Relaxed structures: MgZr4N5

Biaxial strain was applied to MgZr4N5 in the (001) plane. Positive strain is tensile. Indices refer to the conventional cell of the ordered crystal (Immm). On the cubic axes of the simpler crystal in which Mg and Zr aren't told apart, (001) is of the type {110}. The atoms and the rest of the lattice relaxed, so that the only stress is the imposed one.

MgZr4N5 (Immm), relaxed in BEEF-vdW (VASP):
{"group": "Immm", "cell": {"a": 3.241, "b": 4.554, "c": 16.164}, "sites": [["Mg", "2a", 0, 0, 0], ["N", "2d", 0, 0.5, 0], ["N", "4j", 0, 0.5, 0.1985], ["N", "4j", 0, 0.5, 0.4009], ["Zr", "4i", 0, 0, 0.2005], ["Zr", "4i", 0, 0, 0.4016]]}

MgZr4N5 (Immm), relaxed in r2SCAN+SOC (our DFT code):
{"group": "Immm", "cell": {"a": 3.228, "b": 4.533, "c": 16.093}, "sites": [["Mg", "2a", 0, 0, 0], ["N", "2d", 0, 0.5, 0], ["N", "4j", 0, 0.5, 0.1984], ["N", "4j", 0, 0.5, 0.4006], ["Zr", "4i", 0, 0, 0.2005], ["Zr", "4i", 0, 0, 0.4019]]}

MgZr4N5 (Immm), -1.5% biaxial strain in the (001) plane, relaxed in r2SCAN (our DFT code):
{"group": "Immm", "cell": {"a": 3.179, "b": 4.466, "c": 16.244}, "sites": [["Mg", "2a", 0, 0, 0], ["N", "2d", 0, 0.5, 0], ["N", "4j", 0, 0.5, 0.1983], ["N", "4j", 0, 0.5, 0.4009], ["Zr", "4i", 0, 0, 0.2006], ["Zr", "4i", 0, 0, 0.4021]]}

MgZr4N5 (Immm), -1.5% biaxial strain in the (001) plane, relaxed in PBEsol (our DFT code):
{"group": "Immm", "cell": {"a": 3.159, "b": 4.44, "c": 16.143}, "sites": [["Mg", "2a", 0, 0, 0], ["N", "2d", 0, 0.5, 0], ["N", "4j", 0, 0.5, 0.1986], ["N", "4j", 0, 0.5, 0.4006], ["Zr", "4i", 0, 0, 0.2004], ["Zr", "4i", 0, 0, 0.4019]]}

MgZr4N5 (Immm), -1.5% biaxial strain in the (001) plane, relaxed in BEEF-vdW (VASP):
{"group": "Immm", "cell": {"a": 3.193, "b": 4.485, "c": 16.318}, "sites": [["Mg", "2a", 0, 0, 0], ["N", "2d", 0, 0.5, 0], ["N", "4j", 0, 0.5, 0.1984], ["N", "4j", 0, 0.5, 0.4011], ["Zr", "4i", 0, 0, 0.2006], ["Zr", "4i", 0, 0, 0.4019]]}

MgZr4N5 (Immm), -1.5% biaxial strain in the (001) plane, relaxed in r2SCAN+SOC (our DFT code):
{"group": "Immm", "cell": {"a": 3.18, "b": 4.465, "c": 16.244}, "sites": [["Mg", "2a", 0, 0, 0], ["N", "2d", 0, 0.5, 0], ["N", "4j", 0, 0.5, 0.1983], ["N", "4j", 0, 0.5, 0.4009], ["Zr", "4i", 0, 0, 0.2006], ["Zr", "4i", 0, 0, 0.4021]]}

MgZr4N5 (Immm), -1.5% biaxial strain in the (001) plane, relaxed in HSE06 (our DFT code):
{"group": "Immm", "cell": {"a": 3.165, "b": 4.445, "c": 16.172}, "sites": [["Mg", "2a", 0, 0, 0], ["N", "2d", 0, 0.5, 0], ["N", "4j", 0, 0.5, 0.198], ["N", "4j", 0, 0.5, 0.4005], ["Zr", "4i", 0, 0, 0.201], ["Zr", "4i", 0, 0, 0.4019]]}

MgZr4N5 (Immm), +1.5% biaxial strain in the (001) plane, relaxed in r2SCAN (our DFT code):
{"group": "Immm", "cell": {"a": 3.276, "b": 4.602, "c": 15.958}, "sites": [["Mg", "2a", 0, 0, 0], ["N", "2d", 0, 0.5, 0], ["N", "4j", 0, 0.5, 0.1986], ["N", "4j", 0, 0.5, 0.4003], ["Zr", "4i", 0, 0, 0.2004], ["Zr", "4i", 0, 0, 0.4017]]}

MgZr4N5 (Immm), +1.5% biaxial strain in the (001) plane, relaxed in PBEsol (our DFT code):
{"group": "Immm", "cell": {"a": 3.255, "b": 4.575, "c": 15.851}, "sites": [["Mg", "2a", 0, 0, 0], ["N", "2d", 0, 0.5, 0], ["N", "4j", 0, 0.5, 0.1988], ["N", "4j", 0, 0.5, 0.4001], ["Zr", "4i", 0, 0, 0.2003], ["Zr", "4i", 0, 0, 0.4015]]}

MgZr4N5 (Immm), +1.5% biaxial strain in the (001) plane, relaxed in BEEF-vdW (VASP):
{"group": "Immm", "cell": {"a": 3.29, "b": 4.622, "c": 16.027}, "sites": [["Mg", "2a", 0, 0, 0], ["N", "2d", 0, 0.5, 0], ["N", "4j", 0, 0.5, 0.1986], ["N", "4j", 0, 0.5, 0.4006], ["Zr", "4i", 0, 0, 0.2004], ["Zr", "4i", 0, 0, 0.4015]]}

MgZr4N5 (Immm), +1.5% biaxial strain in the (001) plane, relaxed in r2SCAN+SOC (our DFT code):
{"group": "Immm", "cell": {"a": 3.277, "b": 4.601, "c": 15.958}, "sites": [["Mg", "2a", 0, 0, 0], ["N", "2d", 0, 0.5, 0], ["N", "4j", 0, 0.5, 0.1986], ["N", "4j", 0, 0.5, 0.4004], ["Zr", "4i", 0, 0, 0.2004], ["Zr", "4i", 0, 0, 0.4017]]}

MgZr4N5 (Immm), +1.5% biaxial strain in the (001) plane, relaxed in HSE06 (our DFT code):
{"group": "Immm", "cell": {"a": 3.262, "b": 4.58, "c": 15.893}, "sites": [["Mg", "2a", 0, 0, 0], ["N", "2d", 0, 0.5, 0], ["N", "4j", 0, 0.5, 0.1984], ["N", "4j", 0, 0.5, 0.4], ["Zr", "4i", 0, 0, 0.2007], ["Zr", "4i", 0, 0, 0.4016]]}

MgZr4N5 (Immm), +3% biaxial strain in the (001) plane, relaxed in r2SCAN (our DFT code):
{"group": "Immm", "cell": {"a": 3.325, "b": 4.67, "c": 15.837}, "sites": [["Mg", "2a", 0, 0, 0], ["N", "2d", 0, 0.5, 0], ["N", "4j", 0, 0.5, 0.1987], ["N", "4j", 0, 0.5, 0.4], ["Zr", "4i", 0, 0, 0.2002], ["Zr", "4i", 0, 0, 0.4016]]}

MgZr4N5 (Immm), +3% biaxial strain in the (001) plane, relaxed in PBEsol (our DFT code):
{"group": "Immm", "cell": {"a": 3.303, "b": 4.642, "c": 15.727}, "sites": [["Mg", "2a", 0, 0, 0], ["N", "2d", 0, 0.5, 0], ["N", "4j", 0, 0.5, 0.1989], ["N", "4j", 0, 0.5, 0.3998], ["Zr", "4i", 0, 0, 0.2001], ["Zr", "4i", 0, 0, 0.4014]]}

MgZr4N5 (Immm), +3% biaxial strain in the (001) plane, relaxed in BEEF-vdW (VASP):
{"group": "Immm", "cell": {"a": 3.338, "b": 4.69, "c": 15.905}, "sites": [["Mg", "2a", 0, 0, 0], ["N", "2d", 0, 0.5, 0], ["N", "4j", 0, 0.5, 0.1988], ["N", "4j", 0, 0.5, 0.4003], ["Zr", "4i", 0, 0, 0.2003], ["Zr", "4i", 0, 0, 0.4014]]}

MgZr4N5 (Immm), +3% biaxial strain in the (001) plane, relaxed in r2SCAN+SOC (our DFT code):
{"group": "Immm", "cell": {"a": 3.325, "b": 4.669, "c": 15.836}, "sites": [["Mg", "2a", 0, 0, 0], ["N", "2d", 0, 0.5, 0], ["N", "4j", 0, 0.5, 0.1988], ["N", "4j", 0, 0.5, 0.4], ["Zr", "4i", 0, 0, 0.2002], ["Zr", "4i", 0, 0, 0.4016]]}

MgZr4N5 (Immm), +3% biaxial strain in the (001) plane, relaxed in HSE06 (our DFT code):
{"group": "Immm", "cell": {"a": 3.31, "b": 4.648, "c": 15.774}, "sites": [["Mg", "2a", 0, 0, 0], ["N", "2d", 0, 0.5, 0], ["N", "4j", 0, 0.5, 0.1986], ["N", "4j", 0, 0.5, 0.3997], ["Zr", "4i", 0, 0, 0.2005], ["Zr", "4i", 0, 0, 0.4014]]}

MgZr4N5 (Immm), +3% biaxial strain in the (001) plane, other dimensions held, relaxed in r2SCAN (our DFT code):
{"group": "Immm", "cell": {"a": 3.325, "b": 4.67, "c": 16.093}, "sites": [["Mg", "2a", 0, 0, 0], ["N", "2d", 0, 0.5, 0], ["N", "4j", 0, 0.5, 0.1986], ["N", "4j", 0, 0.5, 0.3994], ["Zr", "4i", 0, 0, 0.2005], ["Zr", "4i", 0, 0, 0.4015]]}

MgZr4N5 (Immm), +3% biaxial strain in the (001) plane, other dimensions held, relaxed in PBEsol (our DFT code):
{"group": "Immm", "cell": {"a": 3.303, "b": 4.642, "c": 15.989}, "sites": [["Mg", "2a", 0, 0, 0], ["N", "2d", 0, 0.5, 0], ["N", "4j", 0, 0.5, 0.1988], ["N", "4j", 0, 0.5, 0.3992], ["Zr", "4i", 0, 0, 0.2005], ["Zr", "4i", 0, 0, 0.4013]]}

MgZr4N5 (Immm), +3% biaxial strain in the (001) plane, other dimensions held, relaxed in BEEF-vdW (VASP):
{"group": "Immm", "cell": {"a": 3.338, "b": 4.69, "c": 16.164}, "sites": [["Mg", "2a", 0, 0, 0], ["N", "2d", 0, 0.5, 0], ["N", "4j", 0, 0.5, 0.1986], ["N", "4j", 0, 0.5, 0.3997], ["Zr", "4i", 0, 0, 0.2006], ["Zr", "4i", 0, 0, 0.4013]]}

MgZr4N5 (Immm), +3% biaxial strain in the (001) plane, other dimensions held, relaxed in r2SCAN+SOC (our DFT code):
{"group": "Immm", "cell": {"a": 3.325, "b": 4.669, "c": 16.093}, "sites": [["Mg", "2a", 0, 0, 0], ["N", "2d", 0, 0.5, 0], ["N", "4j", 0, 0.5, 0.1986], ["N", "4j", 0, 0.5, 0.3994], ["Zr", "4i", 0, 0, 0.2005], ["Zr", "4i", 0, 0, 0.4015]]}

MgZr4N5 (Immm), +3% biaxial strain in the (001) plane, other dimensions held, relaxed in HSE06 (our DFT code):
{"group": "Immm", "cell": {"a": 3.31, "b": 4.648, "c": 16.024}, "sites": [["Mg", "2a", 0, 0, 0], ["N", "2d", 0, 0.5, 0], ["N", "4j", 0, 0.5, 0.1984], ["N", "4j", 0, 0.5, 0.3991], ["Zr", "4i", 0, 0, 0.2009], ["Zr", "4i", 0, 0, 0.4014]]}
